Relaxed structures: Fe9Co2Ni

In Fe9Co2Ni, every Ni atom was replaced by Mn or Pd. Each began in the structure of Fe9Co2Ni, and the atoms and the lattice relaxed within its symmetry.

Fe9Co2Ni (P4/mmm), spin-polarized, relaxed in r2SCAN:
{"group": "P4/mmm", "cell": {"a": 4.031, "c": 8.504}, "sites": [["Co", "2g", 0, 0, 0.3323], ["Fe", "1c", 0.5, 0.5, 0], ["Fe", "2e", 0, 0.5, 0.5], ["Fe", "2h", 0.5, 0.5, 0.3336], ["Fe", "4i", 0, 0.5, 0.1687], ["Ni", "1a", 0, 0, 0]]}

Fe9Co2Ni (P4/mmm), spin-polarized, relaxed in HSE06:
{"group": "P4/mmm", "cell": {"a": 4.057, "c": 8.774}, "sites": [["Co", "2g", 0, 0, 0.332], ["Fe", "1c", 0.5, 0.5, 0], ["Fe", "2e", 0, 0.5, 0.5], ["Fe", "2h", 0.5, 0.5, 0.333], ["Fe", "4i", 0, 0.5, 0.1674], ["Ni", "1a", 0, 0, 0]]}

Fe9Co2Mn (P4/mmm), spin-polarized, relaxed in r2SCAN:
{"group": "P4/mmm", "cell": {"a": 4.038, "c": 8.675}, "sites": [["Co", "2g", 0, 0, 0.3349], ["Fe", "1c", 0.5, 0.5, 0], ["Fe", "2e", 0, 0.5, 0.5], ["Fe", "2h", 0.5, 0.5, 0.3375], ["Fe", "4i", 0, 0.5, 0.1774], ["Mn", "1a", 0, 0, 0]]}

Fe9Co2Mn (P4/mmm), spin-polarized, relaxed in HSE06:
{"group": "P4/mmm", "cell": {"a": 4.073, "c": 9.075}, "sites": [["Co", "2g", 0, 0, 0.3364], ["Fe", "1c", 0.5, 0.5, 0], ["Fe", "2e", 0, 0.5, 0.5], ["Fe", "2h", 0.5, 0.5, 0.3388], ["Fe", "4i", 0, 0.5, 0.1792], ["Mn", "1a", 0, 0, 0]]}

Fe9Co2Pd (P4/mmm), spin-polarized, relaxed in r2SCAN:
{"group": "P4/mmm", "cell": {"a": 4.08, "c": 8.624}, "sites": [["Co", "2g", 0, 0, 0.3362], ["Fe", "1c", 0.5, 0.5, 0], ["Fe", "2e", 0, 0.5, 0.5], ["Fe", "2h", 0.5, 0.5, 0.3367], ["Fe", "4i", 0, 0.5, 0.1772], ["Pd", "1a", 0, 0, 0]]}
